Crystal record: CaZnGa2Si (Imm2)

This crystal was built from CaCuGa2Si (Imm2) by replacing Cu by Zn.

Our DFT code relaxed the cell in r2SCAN, with our DFT code's soft PAW datasets, plane waves to 500 eV, Gaussian smearing of 0.1 eV. A copy was also relaxed with PBEsol (our DFT code).

Computing times, on virtual CPUs of a shared AMD EPYC server
Method | k-points | One run
r2SCAN (our DFT code) | 9×9×9 | 60 s on 1 CPU
PBEsol (our DFT code) | 9×9×9 | 42 s on 1 CPU
mBEEF (VASP) | 9×9×9 | not given
rSCAN (VASP) | 9×9×9 | not given
HSE12+SOC (our DFT code) | 7×7×7 | 2.5 min on 12 CPUs
HSE06 (our DFT code) | 7×7×7 | 48 s on 4 CPUs
One run is the wall time to compute the 5-atom cell from scratch, at fixed geometry with those k-points, plus any analysis of its bands, orbitals and charges, which differs between methods.

The plasma energy is the unscreened one, from the bands' slopes on the Fermi surface, which was sampled on a fine grid of its own, and not on the k-mesh. It is not the plasmon's energy, which is shifted by transitions between bands. Among metals that have been measured, Drude fits to optical data mostly come within 10% of such values for simple and noble metals. They are up to about 40% lower for transition metals and their compounds, and lower still for strongly correlated ones. The mean over directions is a root mean square. The product ρλ of resistivity and mean free path follows from the Fermi surface alone, which was sampled on a fine grid of its own, and not on the k-mesh. It assumes one mean free path λ for all electrons, and gives neither ρ nor λ by itself. The smaller it is, the less resistivity a thin film's or wire's surfaces add. As a guide to real films it is rough: among metals that have been measured, fits to resistivity against thickness match it for some, and are larger for most, at times tenfold. The mean over directions is a harmonic one.

Formation energy (eV/atom): r2SCAN gives −0.352, PBEsol gives −0.337
Volume per atom (Å³): r2SCAN gives 18.89, PBEsol gives 18.57
Drude plasma energy (mean over directions), in eV: r2SCAN gives 4.70, PBEsol gives 4.77
Resistivity times mean free path, ρλ (mean over directions), in 10⁻¹⁶ Ω m²: r2SCAN gives 21.7, PBEsol gives 20.0

It has no band gap in r2SCAN. It has none in HSE12+SOC or HSE06 either.

At 0 K, PBEsol finds an imaginary vibration in a supercell of 320 atoms, which may only come from too few k-points.

The crystal is orthorhombic (Imm2). Its primitive cell in extended XYZ format, in Å:
5
Lattice="-4.371 0 0 0 4.1837 0 2.1855 -2.0918 -5.1655" pbc="T T T"
Si -2.185 2.092 -1.162
Ca -2.185 2.092 -5.146
Zn -2.185 0 -2.568
Ga 0 0 -3.931
Ga 0 2.092 -2.497